Crystal record: Ni2Pt6GeSi3 (Pm)

Ni2Pt6GeSi3 was derived from Ni8GeSi3 (Pm; itself made from Ni2Si by substitution) by replacing 75% of the Ni by Pt in an ordered pattern.

Method
We optimised the atoms and lattice with plane-wave PBE in VASP, keeping the symmetry. For comparison we relaxed it with the machine-learned potential PET-OMat-S.

Computing times, on virtual CPUs of a shared server
Method | k-points | One run
PBE (VASP) | 6×8×4 | 2.1 min on 6 CPUs
revTPSS (VASP) | 6×8×4 | 4.6 min on 12 CPUs
PET-OMat-S | n/a | under 1 s on 1 CPU
One run is the wall time to compute the 12-atom cell from scratch, at fixed geometry with those k-points, plus any analysis of its bands, orbitals and charges, which differs between methods.

The cell's proportions changed by 30% as it relaxed. The density of states is a broadened average over interpolated bands, and can be 20% or more from the value at the Fermi level itself. The properties listed below are for a state with no moment on Ni.

Structure
The crystal is monoclinic (Pm). Its primitive cell in POSCAR format:
Ni2Pt6GeSi3
1.0
6.3524 0 0.1122
0 3.6327 0
0.1523 0 7.6104
Si Pt Ni Ge
3 6 2 1
Direct
0.2415 0 0.6158
0.7487 0.5 0.386
0.7675 0 0.8935
0.4849 0 0.3622
0.0343 0.5 0.8455
0.3896 0 0.8939
0.6455 0.5 0.0875
0.8528 0 0.5901
0.1269 0.5 0.4171
0.502 0.5 0.6341
0.9573 0 0.1603
0.249 0.5 0.114

Properties
Formation energy (eV/atom): PBE gives −0.520, PET-OMat-S gives −0.523
Volume per atom (Å³): PBE gives 14.63, PET-OMat-S gives 14.61
Bulk modulus (GPa): PET-OMat-S gives 173
Density of states within 0.4 eV of E_F (states/eV per atom): PBE gives 0.28

It has no band gap in PBE.

Stability
At 0 K, PET-OMat-S finds no imaginary vibration in a supercell of 48 atoms.